Relaxed structures: Cu2NiSnSe4

In Cu2NiSnSe4, one Sn atom in 4 was replaced by Al, Ga or Bi. All runs used one cell of 32 atoms, in which the atoms and the lattice relaxed.

Al substituting for Sn in Cu2NiSnSe4 (I-4), 1 in 4, relaxed in PBEsol:
{"group": "I-4", "cell": {"a": 7.783, "c": 22.31}, "sites": [["Al", "2b", 0, 0, 0.5], ["Cu", "4e", 0, 0, 0.2481], ["Cu", "4f", 0, 0.5, 0.0004], ["Cu", "8g", 0.2453, 0.249, 0.3767], ["Ni", "8g", 0.2453, 0.7525, 0.3765], ["Se", "8g", 0.0053, 0.7459, 0.4372], ["Se", "8g", 0.0059, 0.2279, 0.6815], ["Se", "8g", 0.0068, 0.2322, 0.1796], ["Se", "8g", 0.0069, 0.7296, 0.9309], ["Sn", "2a", 0, 0, 0], ["Sn", "2c", 0, 0.5, 0.25], ["Sn", "2d", 0, 0.5, 0.75]]}

Ga substituting for Sn in Cu2NiSnSe4 (I-4), 1 in 4, relaxed in PBEsol:
{"group": "I-4", "cell": {"a": 7.788, "c": 22.296}, "sites": [["Cu", "4e", 0, 0, 0.2517], ["Cu", "4f", 0, 0.5, 0.5009], ["Cu", "8g", 0.2454, 0.2488, 0.8767], ["Ga", "2a", 0, 0, 0], ["Ni", "8g", 0.2459, 0.7519, 0.8764], ["Se", "8g", 0.0061, 0.2281, 0.1814], ["Se", "8g", 0.0061, 0.7444, 0.9364], ["Se", "8g", 0.0064, 0.232, 0.6796], ["Se", "8g", 0.0068, 0.7292, 0.4311], ["Sn", "2b", 0, 0, 0.5], ["Sn", "2c", 0, 0.5, 0.25], ["Sn", "2d", 0, 0.5, 0.75]]}

Bi substituting for Sn in Cu2NiSnSe4 (I-4), 1 in 4, relaxed in PBEsol:
{"group": "I-4", "cell": {"a": 7.876, "c": 22.346}, "sites": [["Bi", "2b", 0, 0, 0.5], ["Cu", "4e", 0, 0, 0.2516], ["Cu", "4f", 0, 0.5, 0.0003], ["Cu", "8g", 0.2469, 0.2486, 0.8741], ["Ni", "8g", 0.2481, 0.2493, 0.1255], ["Se", "8g", 0.0057, 0.7194, 0.4271], ["Se", "8g", 0.0067, 0.2317, 0.6808], ["Se", "8g", 0.0069, 0.7302, 0.9316], ["Se", "8g", 0.007, 0.2279, 0.1825], ["Sn", "2a", 0, 0, 0], ["Sn", "2c", 0, 0.5, 0.25], ["Sn", "2d", 0, 0.5, 0.75]]}
